Relaxed structures: Au2Sb

In Au2Sb, one Sb atom in 8 was replaced by Si, Ga or Sn. All runs used one cell of 24 atoms, in which the atoms and the lattice relaxed.

Au2Sb (P63/mmc), relaxed in r2SCAN:
{"group": "P6_3/mmc", "cell": {"a": 4.128, "c": 8.918}, "sites": [["Au", "4f", "1/3", "2/3", 0.5797], ["Sb", "2b", 0, 0, 0.25]]}

Au2Sb (P63/mmc), relaxed in r2SCAN+D3(BJ):
{"group": "P6_3/mmc", "cell": {"a": 4.105, "c": 8.832}, "sites": [["Au", "4f", "1/3", "2/3", 0.5796], ["Sb", "2b", 0, 0, 0.25]]}

Au2Sb (P63/mmc), relaxed in HSE06:
{"group": "P6_3/mmc", "cell": {"a": 4.204, "c": 8.521}, "sites": [["Au", "4f", "1/3", "2/3", 0.0792], ["Sb", "2b", 0, 0, 0.25]]}

Si substituting for Sb in Au2Sb (P63/mmc), 1 in 8, relaxed in r2SCAN:
{"group": "P-6m2", "cell": {"a": 8.138, "c": 8.961}, "sites": [["Au", "2h", "1/3", "2/3", 0.3048], ["Au", "2i", "2/3", "1/3", 0.172], ["Au", "6n", 0.1534, 0.3067, 0.1604], ["Au", "6n", 0.3355, 0.1677, 0.3345], ["Sb", "1b", 0, 0, 0.5], ["Sb", "3j", 0.5003, 0.0005, 0], ["Sb", "3k", 0.0176, 0.5088, 0.5], ["Si", "1a", 0, 0, 0]]}

Si substituting for Sb in Au2Sb (P63/mmc), 1 in 8, relaxed in PBEsol:
{"group": "P-6m2", "cell": {"a": 8.142, "c": 8.707}, "sites": [["Au", "2h", "1/3", "2/3", 0.2975], ["Au", "2i", "2/3", "1/3", 0.1674], ["Au", "6n", 0.1516, 0.3032, 0.1628], ["Au", "6n", 0.3398, 0.1699, 0.3356], ["Sb", "1b", 0, 0, 0.5], ["Sb", "3j", 0.0059, 0.5029, 0], ["Sb", "3k", 0.0229, 0.5114, 0.5], ["Si", "1a", 0, 0, 0]]}

Si substituting for Sb in Au2Sb (P63/mmc), 1 in 8, relaxed in r2SCAN+D3(BJ):
{"group": "P-6m2", "cell": {"a": 8.085, "c": 8.907}, "sites": [["Au", "2h", "1/3", "2/3", 0.3038], ["Au", "2i", "2/3", "1/3", 0.1712], ["Au", "6n", 0.1532, 0.3064, 0.1607], ["Au", "6n", 0.3362, 0.1681, 0.3348], ["Sb", "1b", 0, 0, 0.5], ["Sb", "3j", 0.0005, 0.5002, 0], ["Sb", "3k", 0.0188, 0.5094, 0.5], ["Si", "1a", 0, 0, 0]]}

Si substituting for Sb in Au2Sb (P63/mmc), 1 in 8, relaxed in HSE06:
{"group": "P-6m2", "cell": {"a": 8.23, "c": 8.721}, "sites": [["Au", "2h", "1/3", "2/3", 0.3002], ["Au", "2i", "2/3", "1/3", 0.166], ["Au", "6n", 0.1518, 0.3036, 0.1628], ["Au", "6n", 0.3401, 0.1701, 0.3356], ["Sb", "1b", 0, 0, 0.5], ["Sb", "3j", 0.0064, 0.5032, 0], ["Sb", "3k", 0.0201, 0.5101, 0.5], ["Si", "1a", 0, 0, 0]]}

Ga substituting for Sb in Au2Sb (P63/mmc), 1 in 8, relaxed in r2SCAN:
{"group": "P-6m2", "cell": {"a": 8.222, "c": 8.821}, "sites": [["Au", "2h", "1/3", "2/3", 0.3207], ["Au", "2i", "2/3", "1/3", 0.173], ["Au", "6n", 0.1611, 0.3222, 0.1637], ["Au", "6n", 0.3316, 0.1658, 0.3308], ["Ga", "1a", 0, 0, 0], ["Sb", "1b", 0, 0, 0.5], ["Sb", "3j", 0.5011, 0.0022, 0], ["Sb", "3k", 0.0052, 0.5026, 0.5]]}

Ga substituting for Sb in Au2Sb (P63/mmc), 1 in 8, relaxed in PBEsol:
{"group": "P-6m2", "cell": {"a": 8.211, "c": 8.612}, "sites": [["Au", "2h", "1/3", "2/3", 0.3194], ["Au", "2i", "2/3", "1/3", 0.1713], ["Au", "6n", 0.161, 0.322, 0.1655], ["Au", "6n", 0.3332, 0.1666, 0.3307], ["Ga", "1a", 0, 0, 0], ["Sb", "1b", 0, 0, 0.5], ["Sb", "3j", 0.0005, 0.5002, 0], ["Sb", "3k", 0.0062, 0.5031, 0.5]]}

Ga substituting for Sb in Au2Sb (P63/mmc), 1 in 8, relaxed in r2SCAN+D3(BJ):
{"group": "P-6m2", "cell": {"a": 8.182, "c": 8.744}, "sites": [["Au", "2h", "1/3", "2/3", 0.32], ["Au", "2i", "2/3", "1/3", 0.1719], ["Au", "6n", 0.1608, 0.3216, 0.1641], ["Au", "6n", 0.3324, 0.1662, 0.331], ["Ga", "1a", 0, 0, 0], ["Sb", "1b", 0, 0, 0.5], ["Sb", "3j", 0.5004, 0.0008, 0], ["Sb", "3k", 0.0059, 0.5029, 0.5]]}

Ga substituting for Sb in Au2Sb (P63/mmc), 1 in 8, relaxed in HSE06:
{"group": "P-6m2", "cell": {"a": 8.295, "c": 8.649}, "sites": [["Au", "2h", "1/3", "2/3", 0.3244], ["Au", "2i", "2/3", "1/3", 0.1713], ["Au", "6n", 0.1626, 0.3252, 0.1655], ["Au", "6n", 0.3322, 0.1661, 0.3303], ["Ga", "1a", 0, 0, 0], ["Sb", "1b", 0, 0, 0.5], ["Sb", "3j", 0.5003, 0.0007, 0], ["Sb", "3k", 0.0022, 0.5011, 0.5]]}

Sn substituting for Sb in Au2Sb (P63/mmc), 1 in 8, relaxed in r2SCAN:
{"group": "P-6m2", "cell": {"a": 8.274, "c": 8.837}, "sites": [["Au", "2h", "1/3", "2/3", 0.3314], ["Au", "2i", "2/3", "1/3", 0.1726], ["Au", "6n", 0.1674, 0.3348, 0.1691], ["Au", "6n", 0.3309, 0.1655, 0.3287], ["Sb", "1b", 0, 0, 0.5], ["Sb", "3j", 0.5012, 0.0024, 0], ["Sb", "3k", 0.5012, 0.0025, 0.5], ["Sn", "1a", 0, 0, 0]]}

Sn substituting for Sb in Au2Sb (P63/mmc), 1 in 8, relaxed in PBEsol:
{"group": "P-6m2", "cell": {"a": 8.304, "c": 8.529}, "sites": [["Au", "2h", "1/3", "2/3", 0.3303], ["Au", "2i", "2/3", "1/3", 0.1725], ["Au", "6n", 0.1675, 0.335, 0.1704], ["Au", "6n", 0.3316, 0.1658, 0.3282], ["Sb", "1b", 0, 0, 0.5], ["Sb", "3j", 0.5006, 0.0012, 0], ["Sb", "3k", 0.501, 0.0019, 0.5], ["Sn", "1a", 0, 0, 0]]}

Sn substituting for Sb in Au2Sb (P63/mmc), 1 in 8, relaxed in r2SCAN+D3(BJ):
{"group": "P-6m2", "cell": {"a": 8.24, "c": 8.738}, "sites": [["Au", "2h", "1/3", "2/3", 0.3312], ["Au", "2i", "2/3", "1/3", 0.1726], ["Au", "6n", 0.1674, 0.3348, 0.1692], ["Au", "6n", 0.331, 0.1655, 0.3287], ["Sb", "1b", 0, 0, 0.5], ["Sb", "3j", 0.5011, 0.0022, 0], ["Sb", "3k", 0.5012, 0.0025, 0.5], ["Sn", "1a", 0, 0, 0]]}

Sn substituting for Sb in Au2Sb (P63/mmc), 1 in 8, relaxed in HSE06:
{"group": "P-6m2", "cell": {"a": 8.393, "c": 8.55}, "sites": [["Au", "2h", "1/3", "2/3", 0.3313], ["Au", "2i", "2/3", "1/3", 0.1723], ["Au", "6n", 0.1678, 0.3357, 0.1701], ["Au", "6n", 0.3315, 0.1657, 0.3286], ["Sb", "1b", 0, 0, 0.5], ["Sb", "3j", 0.5008, 0.0015, 0], ["Sb", "3k", 0.5013, 0.0027, 0.5], ["Sn", "1a", 0, 0, 0]]}
